Relaxed structures: Ca2Ti3O8

Films of Ca2Ti3O8 with (110) faces were cut to different thicknesses. Each has the bulk's composition, and bare surfaces. Indices refer to the conventional cell of the ordered crystal (C2/m). The in-plane lattice was held at the bulk's, and all atoms relaxed.

Ca2Ti3O8 (C2/m), relaxed in HSE06:
{"group": "C2/m", "cell": {"a": 11.141, "b": 6.056, "c": 5.04, "beta": 110.48}, "sites": [["Ca", "4i", 0.2249, 0.5, 0.1621], ["O", "4i", 0.0987, 0, 0.4044], ["O", "4i", 0.1026, 0.5, 0.4522], ["O", "8j", 0.1031, 0.2197, 0.8921], ["Ti", "2a", 0, 0, 0], ["Ti", "4h", 0, 0.2663, 0.5]]}

Ca2Ti3O8 (C2/m), relaxed in r2SCAN+D3(BJ):
{"group": "C2/m", "cell": {"a": 11.078, "b": 6.051, "c": 5.037, "beta": 110.51}, "sites": [["Ca", "4i", 0.2253, 0.5, 0.1617], ["O", "4i", 0.0999, 0, 0.4057], ["O", "4i", 0.1043, 0.5, 0.4529], ["O", "8j", 0.104, 0.2204, 0.8937], ["Ti", "2a", 0, 0, 0], ["Ti", "4h", 0, 0.2661, 0.5]]}

The (110) surface of Ca2Ti3O8 (C2/m), 5.2 Å film, relaxed in HSE06:
13
Lattice="5.0403 -0.0044 0 -1.944 6.0351 0 0 0 17.1394" pbc="T T F"
O -0.293 5.413 6.17
O 4.175 2.594 6.966
Ti 0.225 4.114 7.132
Ca 0.003 0.465 7.184
O 1.995 4.414 7.677
O 1.746 1.577 8.355
Ti 3.099 2.971 8.57
O -0.588 4.37 8.784
O 4.202 1.529 9.462
Ti 0.933 1.833 10.007
Ca 1.155 5.482 9.955
O 2.023 3.349 10.173
O 1.451 0.534 10.969

The (110) surface of Ca2Ti3O8 (C2/m), 5.2 Å film, relaxed in PBEsol:
13
Lattice="5.0296 0.0001 0 -1.9346 6.0027 0 0 0 17.1394" pbc="T T F"
O -0.298 5.408 6.203
O 4.154 2.591 6.955
Ca -0.015 0.474 7.203
Ti 0.239 4.092 7.152
O 2.007 4.432 7.705
O 1.721 1.586 8.324
Ti 3.095 2.959 8.57
O -0.561 4.331 8.816
O 4.183 1.486 9.435
Ca 1.176 5.444 9.936
Ti 0.922 1.826 9.988
O 2.036 3.327 10.184
O 1.458 0.51 10.936

The (110) surface of Ca2Ti3O8 (C2/m), 5.2 Å film, relaxed in r2SCAN:
13
Lattice="5.0498 -0.0037 0 -1.9468 6.0346 0 0 0 17.1394" pbc="T T F"
O -0.289 5.433 6.188
O 4.175 2.603 6.953
Ti 0.236 4.116 7.142
Ca -0.014 0.474 7.184
O 2.01 4.438 7.696
O 1.731 1.589 8.332
Ti 3.105 2.972 8.57
O -0.571 4.358 8.807
O 4.201 1.505 9.444
Ti 0.925 1.831 9.998
Ca 1.175 5.473 9.955
O 2.036 3.34 10.186
O 1.449 0.514 10.951

The (110) surface of Ca2Ti3O8 (C2/m), 5.2 Å film, relaxed in r2SCAN+D3(BJ):
13
Lattice="5.0368 -0.0016 0 -1.9393 6.0062 0 0 0 17.1394" pbc="T T F"
O -0.282 5.412 6.177
O 4.162 2.589 6.951
Ti 0.237 4.098 7.135
Ca -0.013 0.468 7.187
O 2.007 4.418 7.693
O 1.73 1.572 8.34
Ti 3.098 2.959 8.57
O -0.57 4.348 8.799
O 4.19 1.5 9.446
Ti 0.923 1.822 10.004
Ca 1.173 5.452 9.952
O 2.035 3.33 10.188
O 1.442 0.508 10.963

The (110) surface of Ca2Ti3O8 (C2/m), 10.4 Å film, relaxed in HSE06:
26
Lattice="5.0403 -0.0044 0 -1.944 6.0351 0 0 0 22.3623" pbc="T T F"
O -0.133 5.422 6.575
O 4.102 2.685 6.851
Ca -0.083 0.514 7.104
Ti 0.372 3.98 7.331
O 2.155 4.512 7.809
O 1.439 1.985 8.082
Ti 3.017 2.878 8.423
O 4.055 1.347 9.147
O -0.32 3.917 9.071
Ti 0.594 2.121 9.94
Ca 1.245 5.463 10.052
O 2.137 3.235 10.196
O 1.234 0.521 10.66
O -0.074 2.367 11.702
O 2.119 5.683 12.166
Ca 3.012 3.456 12.31
Ti 0.566 0.767 12.422
O 2.146 1.537 13.215
O -0.463 5.006 13.292
Ti 3.184 0.006 13.939
O -0.279 0.902 14.28
O 2.102 4.406 14.553
Ti -1.156 4.943 15.032
Ca 1.243 2.374 15.258
O 2.099 0.198 15.511
O -0.651 3.501 15.787

The (110) surface of Ca2Ti3O8 (C2/m), 10.4 Å film, relaxed in PBEsol:
26
Lattice="5.0296 0.0001 0 -1.9346 6.0027 0 0 0 22.3623" pbc="T T F"
O -0.14 5.437 6.607
O 4.085 2.696 6.857
Ca -0.095 0.537 7.125
Ti 0.373 3.98 7.359
O 2.154 4.534 7.846
O 1.418 2.001 8.072
Ti 3.004 2.879 8.43
O -0.319 3.917 9.1
O 4.038 1.344 9.151
Ti 0.585 2.127 9.951
Ca 1.258 5.437 10.047
O 2.139 3.232 10.211
O 1.242 0.512 10.651
O -0.082 2.362 11.712
O 2.116 5.645 12.151
Ca 2.997 3.44 12.315
Ti 0.576 0.746 12.412
O 2.152 1.53 13.211
O -0.456 4.96 13.263
Ti 1.252 5.998 13.933
O -0.257 0.873 14.29
O 2.102 4.343 14.516
Ti -1.147 4.897 15.003
Ca 1.256 2.337 15.237
O 2.105 0.178 15.505
O -0.634 3.439 15.756

The (110) surface of Ca2Ti3O8 (C2/m), 10.4 Å film, relaxed in r2SCAN:
26
Lattice="5.0498 -0.0037 0 -1.9468 6.0346 0 0 0 22.3623" pbc="T T F"
O -0.13 5.459 6.584
O 4.103 2.707 6.84
Ca -0.095 0.532 7.097
Ti 0.374 3.999 7.336
O 2.161 4.541 7.825
O 1.429 2.005 8.066
Ti 3.018 2.887 8.419
O 4.056 1.352 9.142
O -0.32 3.932 9.081
Ti 0.59 2.13 9.942
Ca 1.255 5.464 10.045
O 2.144 3.24 10.203
O 1.241 0.515 10.652
O -0.078 2.372 11.71
O 2.121 5.679 12.159
Ca 3.011 3.454 12.317
Ti 0.572 0.757 12.42
O 2.157 1.532 13.22
O -0.464 4.99 13.281
Ti 1.248 6.031 13.944
O -0.266 0.883 14.296
O 2.105 4.377 14.537
Ti -1.158 4.923 15.026
Ca 1.258 2.356 15.265
O 2.11 0.177 15.522
O -0.654 3.463 15.778

The (110) surface of Ca2Ti3O8 (C2/m), 10.4 Å film, relaxed in r2SCAN+D3(BJ):
26
Lattice="5.0368 -0.0016 0 -1.9393 6.0062 0 0 0 22.3623" pbc="T T F"
O -0.119 5.447 6.586
O 4.09 2.702 6.843
Ca -0.099 0.532 7.098
Ti 0.375 3.986 7.343
O 2.158 4.531 7.838
O 1.422 1.999 8.069
Ti 3.012 2.878 8.427
O 4.044 1.345 9.146
O -0.32 3.92 9.088
Ti 0.588 2.122 9.944
Ca 1.255 5.439 10.049
O 2.143 3.226 10.207
O 1.236 0.507 10.652
O -0.075 2.368 11.711
O 2.115 5.653 12.155
Ca 3.003 3.44 12.313
Ti 0.573 0.753 12.418
O 2.154 1.528 13.217
O -0.458 4.961 13.274
Ti 1.247 6.001 13.935
O -0.261 0.876 14.293
O 2.101 4.349 14.524
Ti -1.153 4.895 15.019
Ca 1.26 2.343 15.264
O 2.108 0.171 15.519
O -0.659 3.435 15.776

The (110) surface of Ca2Ti3O8 (C2/m), 15.7 Å film, relaxed in HSE06:
39
Lattice="5.0403 -0.0044 0 -1.944 6.0351 0 0 0 27.5851" pbc="T T F"
O -0.136 5.414 6.565
O 4.099 2.676 6.842
Ca -0.08 0.51 7.099
Ti 0.368 3.97 7.317
O 2.15 4.507 7.799
O 1.439 1.976 8.08
Ti 3.013 2.871 8.418
O 4.056 1.349 9.144
O -0.323 3.914 9.058
Ti 0.593 2.123 9.947
Ca 1.235 5.459 10.006
O 2.136 3.233 10.189
O 1.232 0.52 10.658
O -0.063 2.369 11.714
O 2.1 5.692 12.104
Ca 3.029 3.467 12.313
Ti 0.572 0.753 12.423
O 2.158 1.518 13.191
O -0.499 5.055 13.278
Ti 1.158 5.947 13.793
O 4.758 0.804 14.307
O 2.102 4.341 14.394
Ti -1.353 5.111 15.162
Ca 1.231 2.392 15.272
O 2.159 0.167 15.481
O -0.718 3.494 15.871
O 3.027 5.339 16.927
O 2.123 2.625 17.396
Ca 3.024 0.4 17.579
Ti 3.666 3.736 17.638
O 0.203 4.51 18.441
O -0.458 1.949 18.527
Ti 1.246 2.988 19.167
O 2.82 3.883 19.505
O 2.109 1.352 19.786
Ti 3.891 1.889 20.268
Ca -0.701 5.353 20.486
O 0.16 3.183 20.743
O 4.395 0.445 21.02

The (110) surface of Ca2Ti3O8 (C2/m), 15.7 Å film, relaxed in PBEsol:
39
Lattice="5.0296 0.0001 0 -1.9346 6.0027 0 0 0 27.5851" pbc="T T F"
O -0.147 5.435 6.601
O 4.079 2.692 6.856
Ca -0.096 0.54 7.128
Ti 0.365 3.976 7.351
O 2.146 4.535 7.84
O 1.416 1.997 8.08
Ti 2.998 2.881 8.433
O -0.325 3.923 9.093
O 4.038 1.353 9.156
Ti 0.583 2.136 9.964
Ca 1.242 5.442 10.011
O 2.136 3.241 10.212
O 1.238 0.523 10.661
O -0.075 2.378 11.729
O 2.097 5.662 12.098
Ca 3.016 3.466 12.323
Ti 0.574 0.75 12.427
O 2.158 1.529 13.199
O -0.497 5.023 13.269
Ti 1.16 5.918 13.793
O 4.752 0.81 14.317
O 2.097 4.303 14.387
Ti -1.348 5.082 15.158
Ca 1.239 2.367 15.262
O 2.158 0.171 15.487
O -0.7 3.455 15.856
O 3.017 5.31 16.924
O 2.119 2.592 17.373
Ca 3.013 0.391 17.574
Ti 3.673 3.697 17.621
O 0.218 4.48 18.429
O -0.449 1.91 18.492
Ti 1.257 2.952 19.152
O 2.84 3.836 19.505
O 2.109 1.298 19.745
Ti 3.89 1.857 20.234
Ca -0.679 5.293 20.457
O 0.176 3.14 20.729
O 4.403 0.398 20.984

The (110) surface of Ca2Ti3O8 (C2/m), 15.7 Å film, relaxed in r2SCAN:
39
Lattice="5.0498 -0.0037 0 -1.9468 6.0346 0 0 0 27.5851" pbc="T T F"
O -0.136 5.456 6.568
O 4.098 2.702 6.826
Ca -0.095 0.533 7.088
Ti 0.367 3.994 7.317
O 2.154 4.54 7.808
O 1.427 2 8.061
Ti 3.013 2.887 8.41
O 4.055 1.358 9.135
O -0.326 3.935 9.063
Ti 0.589 2.136 9.943
Ca 1.241 5.466 9.998
O 2.142 3.245 10.192
O 1.236 0.521 10.647
O -0.069 2.384 11.717
O 2.102 5.692 12.096
Ca 3.031 3.475 12.313
Ti 0.574 0.756 12.421
O 2.165 1.527 13.191
O -0.501 5.051 13.271
Ti 1.161 5.947 13.793
O 4.77 0.808 14.314
O 2.103 4.332 14.394
Ti -1.356 5.107 15.164
Ca 1.237 2.384 15.272
O 2.166 0.167 15.49
O -0.713 3.479 15.868
O 3.032 5.338 16.938
O 2.126 2.614 17.393
Ca 3.027 0.393 17.587
Ti 3.68 3.723 17.642
O -0.456 1.928 18.522
O 0.213 4.501 18.45
Ti 1.255 2.973 19.175
O 2.841 3.86 19.524
O 2.114 1.319 19.777
Ti 3.901 1.865 20.268
Ca -0.687 5.33 20.498
O 0.17 3.157 20.759
O 4.404 0.403 21.017

The (110) surface of Ca2Ti3O8 (C2/m), 15.7 Å film, relaxed in r2SCAN+D3(BJ):
39
Lattice="5.0368 -0.0016 0 -1.9393 6.0062 0 0 0 27.5851" pbc="T T F"
O -0.125 5.443 6.577
O 4.086 2.697 6.838
Ca -0.099 0.534 7.097
Ti 0.369 3.982 7.332
O 2.151 4.53 7.829
O 1.421 1.995 8.072
Ti 3.007 2.878 8.426
O 4.043 1.353 9.147
O -0.325 3.924 9.077
Ti 0.587 2.13 9.953
Ca 1.242 5.443 10.01
O 2.141 3.233 10.204
O 1.232 0.515 10.654
O -0.067 2.382 11.724
O 2.097 5.668 12.098
Ca 3.024 3.462 12.318
Ti 0.573 0.754 12.425
O 2.161 1.526 13.194
O -0.498 5.024 13.271
Ti 1.16 5.92 13.793
O 4.758 0.811 14.314
O 2.099 4.308 14.392
Ti -1.35 5.082 15.16
Ca 1.236 2.372 15.268
O 2.162 0.167 15.487
O -0.711 3.454 15.861
O 3.028 5.319 16.931
O 2.119 2.601 17.381
Ca 3.018 0.392 17.576
Ti 3.673 3.704 17.633
O 0.216 4.481 18.438
O -0.452 1.912 18.508
Ti 1.253 2.956 19.159
O 2.839 3.839 19.513
O 2.108 1.304 19.756
Ti 3.89 1.853 20.253
Ca -0.679 5.302 20.488
O 0.174 3.137 20.747
O 4.385 0.391 21.008
